Relaxed structures: Ti4PtZn

Films of Ti4PtZn were cut with (110) or (101) faces. Each has the bulk's composition, and bare surfaces. The in-plane lattice was held at the bulk's, and all atoms relaxed.

Ti4PtZn (P4/mmm), relaxed in PBEsol:
{"group": "P4/mmm", "cell": {"a": 3.095, "c": 9.773}, "sites": [["Pt", "1a", 0, 0, 0], ["Ti", "2g", 0, 0, 0.3356], ["Ti", "2h", 0.5, 0.5, 0.1627], ["Zn", "1d", 0.5, 0.5, 0.5]]}

Ti4PtZn (P4/mmm), relaxed in r2SCAN+SOC:
{"group": "P4/mmm", "cell": {"a": 3.112, "c": 9.9}, "sites": [["Pt", "1a", 0, 0, 0], ["Ti", "2g", 0, 0, 0.3348], ["Ti", "2h", 0.5, 0.5, 0.1615], ["Zn", "1d", 0.5, 0.5, 0.5]]}

The (110) surface of Ti4PtZn (P4/mmm), 8.8 Å film, relaxed in r2SCAN:
24
Lattice="9.9238 0 0 0 4.3974 0 0 0 19.5653" pbc="T T F"
Zn 4.962 0 6.18
Ti 1.513 0 6.517
Ti 8.411 0 6.517
Pt 0 2.199 6.612
Ti 3.442 2.199 6.702
Ti 6.482 2.199 6.702
Ti 3.356 0 8.552
Ti 6.568 0 8.552
Pt 0 0 8.687
Ti 1.656 2.199 8.679
Ti 8.267 2.199 8.679
Zn 4.962 2.199 8.889
Zn 4.962 0 10.676
Ti 1.656 0 10.886
Ti 8.267 0 10.886
Pt 0 2.199 10.878
Ti 3.356 2.199 11.013
Ti 6.568 2.199 11.013
Ti 3.442 0 12.864
Ti 6.482 0 12.864
Pt 0 0 12.953
Ti 1.513 2.199 13.048
Ti 8.411 2.199 13.048
Zn 4.962 2.199 13.385

The (110) surface of Ti4PtZn (P4/mmm), 8.8 Å film, relaxed in PBEsol:
24
Lattice="9.7729 0 0 0 4.3769 0 0 0 19.5653" pbc="T T F"
Zn 4.886 0 6.197
Ti 1.5 0 6.515
Ti 8.273 0 6.515
Pt 0 2.188 6.626
Ti 3.375 2.188 6.722
Ti 6.398 2.188 6.722
Ti 3.301 0 8.54
Ti 6.472 0 8.54
Pt 0 0 8.697
Ti 1.633 2.188 8.687
Ti 8.14 2.188 8.687
Zn 4.886 2.188 8.905
Zn 4.886 0 10.661
Ti 1.633 0 10.878
Ti 8.14 0 10.878
Pt 0 2.188 10.868
Ti 3.301 2.188 11.025
Ti 6.472 2.188 11.025
Ti 3.375 0 12.843
Ti 6.398 0 12.843
Pt 0 0 12.94
Ti 1.5 2.188 13.05
Ti 8.273 2.188 13.05
Zn 4.886 2.188 13.368

The (110) surface of Ti4PtZn (P4/mmm), 8.8 Å film, relaxed in r2SCAN+SOC:
24
Lattice="9.9004 0 0 0 4.4006 0 0 0 19.5653" pbc="T T F"
Zn 4.95 0 6.194
Ti 1.508 0 6.513
Ti 8.393 0 6.513
Pt 0 2.2 6.609
Ti 3.429 2.2 6.693
Ti 6.471 2.2 6.693
Ti 3.343 0 8.555
Ti 6.558 0 8.555
Pt 0 0 8.685
Ti 1.646 2.2 8.678
Ti 8.255 2.2 8.678
Zn 4.95 2.2 8.884
Zn 4.95 0 10.681
Ti 1.646 0 10.887
Ti 8.255 0 10.887
Pt 0 2.2 10.88
Ti 3.343 2.2 11.01
Ti 6.558 2.2 11.01
Ti 3.429 0 12.872
Ti 6.471 0 12.872
Pt 0 0 12.957
Ti 1.508 2.2 13.052
Ti 8.393 2.2 13.052
Zn 4.95 2.2 13.372

The (101) surface of Ti4PtZn (P4/mmm), 8.9 Å film, relaxed in r2SCAN:
18
Lattice="10.3994 0 0 0 3.1094 0 0 0 20.8916" pbc="T T F"
Ti 0.995 1.555 6.639
Ti 6.353 0 6.655
Zn 4.079 1.555 7.194
Pt 9.582 0 7.591
Ti 2.243 0 8.449
Ti 7.52 1.555 8.475
Ti 5.327 0 9.3
Ti 0.158 1.555 9.519
Pt 8.504 0 10.446
Zn 3.304 1.555 10.446
Ti 6.45 1.555 11.372
Ti 1.281 0 11.592
Ti 4.365 0 12.442
Ti 9.488 1.555 12.417
Pt 7.426 0 13.301
Zn 2.529 1.555 13.698
Ti 0.255 0 14.237
Ti 5.613 1.555 14.252

The (101) surface of Ti4PtZn (P4/mmm), 8.9 Å film, relaxed in PBEsol:
18
Lattice="10.2512 0 0 0 3.0949 0 0 0 20.8916" pbc="T T F"
Ti 6.335 0 6.682
Ti 1.017 1.547 6.651
Zn 4.044 1.547 7.193
Pt 9.457 0 7.597
Ti 2.23 0 8.457
Ti 7.42 1.547 8.501
Ti 5.251 0 9.297
Ti 0.177 1.547 9.522
Pt 8.383 0 10.446
Zn 3.257 1.547 10.446
Ti 6.337 1.547 11.37
Ti 1.263 0 11.594
Ti 4.284 0 12.435
Ti 9.345 1.547 12.391
Pt 7.308 0 13.295
Zn 2.47 1.547 13.699
Ti 0.179 0 14.21
Ti 5.497 1.547 14.241

The (101) surface of Ti4PtZn (P4/mmm), 8.9 Å film, relaxed in r2SCAN+SOC:
18
Lattice="10.3779 0 0 0 3.1117 0 0 0 20.8916" pbc="T T F"
Ti 0.986 1.556 6.636
Ti 6.361 0 6.652
Zn 4.08 1.556 7.188
Pt 9.566 0 7.591
Ti 2.243 0 8.444
Ti 7.512 1.556 8.479
Ti 5.318 0 9.295
Ti 0.161 1.556 9.52
Pt 8.486 0 10.446
Zn 3.297 1.556 10.446
Ti 6.434 1.556 11.371
Ti 1.276 0 11.596
Ti 4.352 0 12.448
Ti 9.46 1.556 12.413
Pt 7.406 0 13.3
Zn 2.514 1.556 13.703
Ti 0.233 0 14.24
Ti 5.608 1.556 14.256
